Relaxed structures: NbOS

Hydrostatic pressure was applied to NbOS. The atoms and the lattice relaxed at each pressure.

NbOS (Cmmm), at 3 GPa, relaxed in PBE (VASP):
{"group": "Cmmm", "cell": {"a": 6.741, "b": 8.569, "c": 3.19}, "sites": [["Nb", "2a", 0, 0, 0], ["Nb", "2c", 0, 0.5, 0.5], ["O", "4h", 0.1894, 0, 0.5], ["S", "4i", 0, 0.2862, 0]]}

NbOS (Cmmm), at 6 GPa, relaxed in PBE (VASP):
{"group": "Cmmm", "cell": {"a": 6.697, "b": 8.519, "c": 3.175}, "sites": [["Nb", "2a", 0, 0, 0], ["Nb", "2c", 0, 0.5, 0.5], ["O", "4h", 0.1899, 0, 0.5], ["S", "4i", 0, 0.2856, 0]]}

NbOS (Cmmm), at 9 GPa, relaxed in PBE (VASP):
{"group": "Cmmm", "cell": {"a": 6.657, "b": 8.473, "c": 3.161}, "sites": [["Nb", "2a", 0, 0, 0], ["Nb", "2c", 0, 0.5, 0.5], ["O", "4h", 0.1903, 0, 0.5], ["S", "4i", 0, 0.2852, 0]]}
